ZrTaAg (P4/nmm)

The starting structure is a calculated one from the Alexandria database (agm005637854).

How was it computed?
Structure relaxed by r2SCAN in the program VASP. Also run on that structure: the hybrid HSE06 (VASP). Relaxed separately: PBEsol (VASP) and the machine-learned potential PET-OMat-S.

Computing times, on virtual CPUs of a shared Intel Xeon server
Method | k-points | One run
r2SCAN (VASP) | 12×12×4 | not given
r2SCAN (GPAW) | 12×12×4 | 3.1 min on 8 CPUs
PBEsol (VASP) | 12×12×4 | not given
r2SCAN-L (VASP) | 12×12×4 | not given
r2SCAN+rVV10 (VASP) | 12×12×4 | not given
TASK (VASP) | 12×12×4 | not given
HSE06 (VASP) | 12×12×4 | not given
PET-OMat-S | n/a | under 1 s on 1 CPU
One run is the wall time to compute the 6-atom cell from scratch, at fixed geometry with those k-points, plus any analysis of its bands, orbitals and charges, which differs between methods. HSE06 (VASP) takes its exact exchange from every second k-point along each axis.

HSE06 tends to make a metal's bands too wide and its moments too large, so a GGA is often nearer to measurement. The density of states is a broadened average over interpolated bands, and can be 20% or more from the value at the Fermi level itself.

What does the calculation predict?
Property | Method and value
Formation energy (eV/atom) | r2SCAN gives −0.054, PBEsol gives −0.074, PET-OMat-S gives −0.071
Volume per atom (Å³) | r2SCAN gives 19.22, PBEsol gives 18.66, PET-OMat-S gives 19.49
Bulk modulus (GPa) | PBEsol gives 144, PET-OMat-S gives 120
Density of states at E_F (states/eV per atom) | r2SCAN gives 0.86, HSE06 gives 0.68, PBEsol gives 0.89
Shear modulus (GPa) | PBEsol gives 53, PET-OMat-S gives 49
Debye temperature from elasticity (K) | PBEsol gives 273, PET-OMat-S gives 264
Highest phonon at Γ (cm⁻¹) | PBEsol gives 185, PET-OMat-S gives 183

It has no band gap in r2SCAN, and the states at the Fermi level are mainly Ta d and Zr d. It has none in HSE06 either.

What is known of its stability?
At 0 K, PBEsol finds no imaginary vibration at the zone centre.

Where are the atoms?
Tetragonal, P4/nmm (No. 129, origin choice 1), with a = 3.424 Å, c = 9.836 Å
Zr 2c (1/2, 0, 0.246)
Ag 2c (0, 1/2, 0.076)
Ta 2c (0, 1/2, 0.424)